Relaxed structures: FeSb

In FeSb, every Fe atom was replaced by Mn or Ni. Each began in the structure of FeSb, and the atoms and the lattice relaxed within its symmetry.

FeSb (Cmcm), spin-polarized, relaxed in PW91 (SIESTA):
{"group": "Cmcm", "cell": {"a": 4.103, "b": 7.021, "c": 5.106}, "sites": [["Fe", "4a", 0, 0, 0], ["Sb", "4c", 0, 0.3348, 0.75]]}

MnSb (Cmcm), spin-polarized, relaxed in PBEsol (VASP):
{"group": "Cmcm", "cell": {"a": 3.917, "b": 6.984, "c": 5.363}, "sites": [["Mn", "4a", 0, 0, 0], ["Sb", "4c", 0, 0.3301, 0.25]]}

MnSb (Cmcm), spin-polarized, relaxed in PW91 (SIESTA):
{"group": "Cmcm", "cell": {"a": 4.05, "b": 7.156, "c": 5.663}, "sites": [["Mn", "4a", 0, 0, 0], ["Sb", "4c", 0, 0.3327, 0.25]]}

NiSb (Cmcm), relaxed in PBEsol (VASP):
{"group": "Cmcm", "cell": {"a": 3.921, "b": 6.779, "c": 5.074}, "sites": [["Ni", "4a", 0, 0, 0], ["Sb", "4c", 0, 0.3336, 0.75]]}

NiSb (Cmcm), relaxed in PW91 (SIESTA):
{"group": "Cmcm", "cell": {"a": 3.991, "b": 6.906, "c": 5.194}, "sites": [["Ni", "4a", 0, 0, 0], ["Sb", "4c", 0, 0.3335, 0.75]]}
